Trigonal Cs3RbLi2In2I12 from first principles

This crystal was modelled from Cs2LiInCl6 (R-3m) by replacing 25% of the Cs by Rb in an ordered pattern, then replacing Cl by I.

We optimised the atoms and lattice with plane-wave r2SCAN in VASP, keeping the symmetry. For comparison we relaxed it with PBEsol (VASP) and the machine-learned potential PET-MAD-S 1.6.

Computing times, on virtual CPUs of a shared Intel Xeon server
Method | k-points | One run
r2SCAN (VASP) | 4×4×4 | not given
r2SCAN (GPAW) | 4×4×4 | 35 min on 8 CPUs
PBEsol (VASP) | 4×4×4 | not given
r2SCAN+rVV10 (VASP) | 4×4×4 | not given
PET-MAD-S 1.6 | n/a | under 1 s on 1 CPU
One run is the wall time to compute the 20-atom cell from scratch, at fixed geometry with those k-points, plus any analysis of its bands, orbitals and charges, which differs between methods.

Spin-orbit coupling is left out of the properties listed below, though the crystal holds I. The formation energy's elemental references include the I2 molecule.

{"space_group": "R3m (No. 160, hexagonal axes)", "abc_angstrom": [8.346, 8.346, 41.942], "angles": [90, 90, 120], "sites": [["Li", "3a", 0, 0, 0.4183], ["Li", "3a", 0, 0, 0.5817], ["I", "9b", 0.1648, 0.3295, 0.0403], ["I", "9b", 0.5027, 0.0055, 0.2921], ["I", "9b", 0.0047, 0.5024, 0.1256], ["I", "9b", 0.1692, 0.3384, 0.2077], ["In", "3a", 0, 0, 0.9999], ["In", "3a", 0, 0, 0.4999], ["Rb", "3a", 0, 0, 0.8798], ["Cs", "3a", 0, 0, 0.7043], ["Cs", "3a", 0, 0, 0.1236], ["Cs", "3a", 0, 0, 0.295]]}

Property | r2SCAN | PBEsol | PET-MAD-S 1.6
Band gap (eV) | 1.46 | 0.99 | n/a
Formation energy (eV/atom) | −1.394 | −1.248 | −1.406
Volume per atom (Å³) | 42.17 | 39.98 | 41.17
Bulk modulus (GPa) | n/a | n/a | 13

In r2SCAN the gap is direct; the valence edge is mainly I p; the conduction edge is mainly In s and I p.

At 0 K, PET-MAD-S 1.6 finds no imaginary vibration in a supercell of 80 atoms.